Relaxed structures: Ta2VC2

Films of Ta2VC2 with (11-20) faces were cut to different thicknesses. Each has the bulk's composition, and bare surfaces. Indices refer to the conventional cell of the ordered crystal (R-3m). The in-plane lattice was held at the bulk's, and all atoms relaxed.

Ta2VC2 (R-3m), relaxed in r2SCAN:
{"group": "R-3m", "cell": {"a": 3.083, "c": 21.638}, "sites": [["C", "6c", 0, 0, 0.3884], ["Ta", "6c", 0, 0, 0.2233], ["V", "3a", 0, 0, 0]]}

The (11-20) surface of Ta2VC2 (R-3m), 4.6 Å film, relaxed in r2SCAN:
15
Lattice="7.4292 0 0 -1.2796 5.1847 0 0 0 16.0658" pbc="T T F"
C 5.994 0.716 6.506
C 0.156 4.469 6.506
Ta 2.087 1.192 6.589
Ta 4.063 3.993 6.589
V -0.64 2.592 6.752
V 0 0 8.033
Ta 4.548 1.267 8.033
C 0.725 1.956 8.033
C 5.425 3.228 8.033
Ta 1.602 3.918 8.033
V -0.64 2.592 9.314
Ta 2.087 1.192 9.477
Ta 4.063 3.993 9.477
C 5.994 0.716 9.56
C 0.156 4.469 9.56

The (11-20) surface of Ta2VC2 (R-3m), 4.6 Å film, relaxed in PBEsol:
15
Lattice="7.387 0 0 -1.2724 5.1555 0 0 0 16.0658" pbc="T T F"
C 5.964 0.699 6.52
C 0.15 4.456 6.52
Ta 2.079 1.207 6.591
Ta 4.035 3.948 6.591
V -0.636 2.578 6.753
V 0 0 8.033
Ta 4.531 1.255 8.033
C 0.72 1.942 8.033
C 5.395 3.213 8.033
Ta 1.584 3.9 8.033
V -0.636 2.578 9.312
C 5.964 0.699 9.545
Ta 2.079 1.207 9.475
Ta 4.035 3.948 9.475
C 0.15 4.456 9.545

The (11-20) surface of Ta2VC2 (R-3m), 6.1 Å film, relaxed in r2SCAN:
20
Lattice="7.4292 0 0 -1.2796 5.1847 0 0 0 17.5987" pbc="T T F"
C 6.034 0.709 6.482
C 0.115 4.476 6.482
Ta 2.089 1.185 6.568
Ta 4.061 4 6.568
V -0.64 2.592 6.78
Ta 4.611 1.247 7.972
C 0.775 1.937 8.015
C 5.375 3.247 8.015
Ta 1.539 3.938 7.972
V 0 0 8.066
V -0.64 2.592 9.533
C 6.014 0.655 9.584
Ta 2.178 1.346 9.627
Ta 3.971 3.839 9.627
C 0.135 4.53 9.584
V 0 0 10.819
Ta 4.701 1.408 11.031
Ta 1.449 3.777 11.031
C 0.755 1.883 11.117
C 5.394 3.302 11.117

The (11-20) surface of Ta2VC2 (R-3m), 6.1 Å film, relaxed in PBEsol:
20
Lattice="7.387 0 0 -1.2724 5.1555 0 0 0 17.5987" pbc="T T F"
C 6.008 0.696 6.495
C 0.107 4.46 6.495
Ta 2.07 1.199 6.575
Ta 4.044 3.957 6.575
V -0.636 2.578 6.782
Ta 4.59 1.232 7.98
C 0.766 1.929 8.033
C 5.349 3.226 8.033
Ta 1.524 3.923 7.98
V 0 0 8.082
V -0.636 2.578 9.516
C 5.985 0.648 9.566
Ta 2.161 1.346 9.618
Ta 3.954 3.81 9.618
C 0.129 4.507 9.566
V 0 0 10.817
Ta 4.68 1.379 11.024
Ta 1.434 3.776 11.024
C 0.743 1.882 11.103
C 5.372 3.273 11.103

The (11-20) surface of Ta2VC2 (R-3m), 7.7 Å film, relaxed in r2SCAN:
25
Lattice="7.4292 0 0 -1.2796 5.1847 0 0 0 19.1316" pbc="T T F"
C 6.02 0.688 6.497
C 0.129 4.497 6.497
Ta 2.083 1.228 6.561
Ta 4.066 3.957 6.561
V -0.64 2.592 6.777
V 0 0 8.027
Ta 4.592 1.22 7.983
C 0.737 1.984 8.006
C 5.412 3.201 8.006
Ta 1.557 3.964 7.983
C 6.007 0.64 9.566
Ta 2.09 1.358 9.566
V -0.64 2.592 9.566
Ta 4.06 3.827 9.566
C 0.142 4.544 9.566
V 0 0 11.105
Ta 4.592 1.22 11.149
C 0.737 1.984 11.126
C 5.412 3.201 11.126
Ta 1.557 3.964 11.149
V -0.64 2.592 12.354
C 6.02 0.688 12.634
Ta 2.083 1.228 12.57
Ta 4.066 3.957 12.57
C 0.129 4.497 12.634

The (11-20) surface of Ta2VC2 (R-3m), 7.7 Å film, relaxed in PBEsol:
25
Lattice="7.387 0 0 -1.2724 5.1555 0 0 0 19.1316" pbc="T T F"
C 5.995 0.679 6.513
C 0.12 4.477 6.513
Ta 2.069 1.235 6.574
Ta 4.045 3.92 6.574
V -0.636 2.578 6.785
Ta 4.576 1.211 7.996
C 0.729 1.968 8.026
C 5.386 3.187 8.026
Ta 1.538 3.944 7.996
V 0 0 8.054
C 5.978 0.634 9.566
Ta 2.084 1.358 9.566
V -0.636 2.578 9.566
Ta 4.03 3.798 9.566
C 0.137 4.522 9.566
V 0 0 11.078
Ta 4.576 1.211 11.136
C 0.729 1.968 11.106
C 5.386 3.187 11.106
Ta 1.538 3.944 11.136
V -0.636 2.578 12.346
C 5.995 0.679 12.618
Ta 2.069 1.235 12.558
Ta 4.045 3.92 12.558
C 0.12 4.477 12.618

The (11-20) surface of Ta2VC2 (R-3m), 9.2 Å film, relaxed in r2SCAN:
30
Lattice="7.4292 0 0 -1.2796 5.1847 0 0 0 20.6645" pbc="T T F"
C 6.016 0.687 6.492
Ta 2.061 1.24 6.546
Ta 4.088 3.945 6.546
C 0.133 4.497 6.492
V -0.64 2.592 6.757
Ta 4.582 1.219 7.962
C 0.741 1.983 8.009
C 5.408 3.202 8.009
Ta 1.568 3.966 7.962
V 0 0 8.074
C 6.035 0.619 9.544
V -0.64 2.592 9.528
C 0.115 4.566 9.544
Ta 2.105 1.378 9.583
Ta 4.044 3.806 9.583
V 0 0 11.137
Ta 4.684 1.214 11.082
C 0.755 1.973 11.12
C 5.395 3.212 11.12
Ta 1.466 3.971 11.082
V -0.64 2.592 12.591
C 6.048 0.61 12.656
Ta 2.208 1.373 12.703
Ta 3.942 3.811 12.703
C 0.101 4.575 12.656
V 0 0 13.908
Ta 4.728 1.353 14.119
Ta 1.421 3.832 14.119
C 0.773 1.905 14.172
C 5.376 3.28 14.172

The (11-20) surface of Ta2VC2 (R-3m), 9.2 Å film, relaxed in PBEsol:
30
Lattice="7.387 0 0 -1.2724 5.1555 0 0 0 20.6645" pbc="T T F"
C 5.991 0.68 6.509
C 0.123 4.476 6.509
Ta 2.049 1.245 6.568
Ta 4.065 3.911 6.568
V -0.636 2.578 6.772
Ta 4.567 1.209 7.982
C 0.732 1.969 8.033
C 5.382 3.187 8.033
Ta 1.548 3.946 7.982
V 0 0 8.09
C 6.007 0.615 9.548
V -0.636 2.578 9.537
C 0.108 4.541 9.548
Ta 2.093 1.375 9.585
Ta 4.021 3.781 9.585
V 0 0 11.127
Ta 4.657 1.203 11.079
C 0.744 1.963 11.117
C 5.371 3.192 11.117
Ta 1.457 3.952 11.079
C 6.019 0.609 12.632
V -0.636 2.578 12.575
C 0.096 4.546 12.632
Ta 2.184 1.369 12.683
Ta 3.931 3.787 12.683
V 0 0 13.893
Ta 4.701 1.333 14.097
Ta 1.413 3.823 14.097
C 0.76 1.898 14.155
C 5.355 3.258 14.155
